Relaxed structures: Ti4O5

In Ti4O5, every O atom was replaced by C, N, S or Se. Each began in the structure of Ti4O5, and the atoms and the lattice relaxed within its symmetry.

Ti4O5 (I4/m), relaxed in TM (VASP):
{"group": "I4/m", "cell": {"a": 6.609, "c": 4.167}, "sites": [["O", "2a", 0, 0, 0], ["O", "8h", 0.0903, 0.3073, 0.5], ["Ti", "8h", 0.1082, 0.2844, 0]]}

Ti4O5 (I4/m), relaxed in LDA (CP2K):
{"group": "I4/m", "cell": {"a": 6.486, "c": 4.085}, "sites": [["O", "2a", 0, 0, 0], ["O", "8h", 0.0915, 0.3083, 0.5], ["Ti", "8h", 0.1076, 0.2845, 0]]}

Ti4C5 (I4/m), relaxed in TM (VASP):
{"group": "I4/m", "cell": {"a": 6.868, "c": 4.234}, "sites": [["C", "2a", 0, 0, 0], ["C", "8h", 0.1095, 0.3105, 0.5], ["Ti", "8h", 0.1035, 0.2968, 0]]}

Ti4N5 (I4/m), relaxed in TM (VASP):
{"group": "I4/m", "cell": {"a": 6.648, "c": 4.146}, "sites": [["N", "2a", 0, 0, 0], ["N", "8h", 0.1065, 0.3113, 0.5], ["Ti", "8h", 0.1036, 0.2903, 0]]}

Ti4S5 (I4/m), unstable to distortion according to a learned potential, relaxed in PBEsol (our DFT code):
{"group": "I4/m", "cell": {"a": 7.619, "c": 4.842}, "sites": [["S", "2a", 0, 0, 0], ["S", "8h", 0.0952, 0.2845, 0.5], ["Ti", "8h", 0.0859, 0.3036, 0]]}

Ti4S5 (I4/m), unstable to distortion according to a learned potential, relaxed in TM (VASP):
{"group": "I4/m", "cell": {"a": 7.682, "c": 4.871}, "sites": [["S", "2a", 0, 0, 0], ["S", "8h", 0.0966, 0.2824, 0.5], ["Ti", "8h", 0.084, 0.3074, 0]]}

Ti4S5 (I4/m), unstable to distortion according to a learned potential, relaxed in LDA (CP2K):
{"group": "I4/m", "cell": {"a": 7.545, "c": 4.798}, "sites": [["S", "2a", 0, 0, 0], ["S", "8h", 0.0945, 0.2852, 0.5], ["Ti", "8h", 0.0869, 0.302, 0]]}

Ti4Se5 (I4/m), relaxed in PBEsol (our DFT code):
{"group": "I4/m", "cell": {"a": 8.027, "c": 5.026}, "sites": [["Se", "2a", 0, 0, 0], ["Se", "8h", 0.1001, 0.2744, 0.5], ["Ti", "8h", 0.0772, 0.3192, 0]]}

Ti4Se5 (I4/m), relaxed in TM (VASP):
{"group": "I4/m", "cell": {"a": 8.095, "c": 5.032}, "sites": [["Se", "2a", 0, 0, 0], ["Se", "8h", 0.1029, 0.2726, 0.5], ["Ti", "8h", 0.0761, 0.3249, 0]]}

Ti4Se5 (I4/m), relaxed in HSE06 (our DFT code):
{"group": "I4/m", "cell": {"a": 8.135, "c": 5.005}, "sites": [["Se", "2a", 0, 0, 0], ["Se", "8h", 0.1052, 0.275, 0.5], ["Ti", "8h", 0.0753, 0.3304, 0]]}

Ti4Se5 (I4/m), relaxed in HISS (our DFT code):
{"group": "I4/m", "cell": {"a": 8.145, "c": 5.116}, "sites": [["Se", "2a", 0, 0, 0], ["Se", "8h", 0.112, 0.2777, 0.5], ["Ti", "8h", 0.0759, 0.3422, 0]]}

Ti4Se5 (I4/m), relaxed in LDA (CP2K):
{"group": "I4/m", "cell": {"a": 7.956, "c": 5.012}, "sites": [["Se", "2a", 0, 0, 0], ["Se", "8h", 0.0976, 0.2772, 0.5], ["Ti", "8h", 0.0791, 0.3134, 0]]}

Ti4C5 (I4/m), held on the lattice of Ti4O5, relaxed in r2SCAN (our DFT code):
{"group": "I4/m", "cell": {"a": 6.595, "c": 4.144}, "sites": [["C", "2a", 0, 0, 0], ["C", "8h", 0.1059, 0.3043, 0.5], ["Ti", "8h", 0.1036, 0.2981, 0]]}

Ti4C5 (I4/m), held on the lattice of Ti4O5, relaxed in PBEsol (our DFT code):
{"group": "I4/m", "cell": {"a": 6.542, "c": 4.125}, "sites": [["C", "2a", 0, 0, 0], ["C", "8h", 0.1046, 0.3016, 0.5], ["Ti", "8h", 0.1027, 0.2985, 0]]}

Ti4C5 (I4/m), held on the lattice of Ti4O5, relaxed in TM (VASP):
{"group": "I4/m", "cell": {"a": 6.609, "c": 4.167}, "sites": [["C", "2a", 0, 0, 0], ["C", "8h", 0.1041, 0.3012, 0.5], ["Ti", "8h", 0.1029, 0.299, 0]]}

Ti4C5 (I4/m), held on the lattice of Ti4O5, relaxed in LDA (CP2K):
{"group": "I4/m", "cell": {"a": 6.486, "c": 4.085}, "sites": [["C", "2a", 0, 0, 0], ["C", "8h", 0.1043, 0.3011, 0.5], ["Ti", "8h", 0.1026, 0.2985, 0]]}
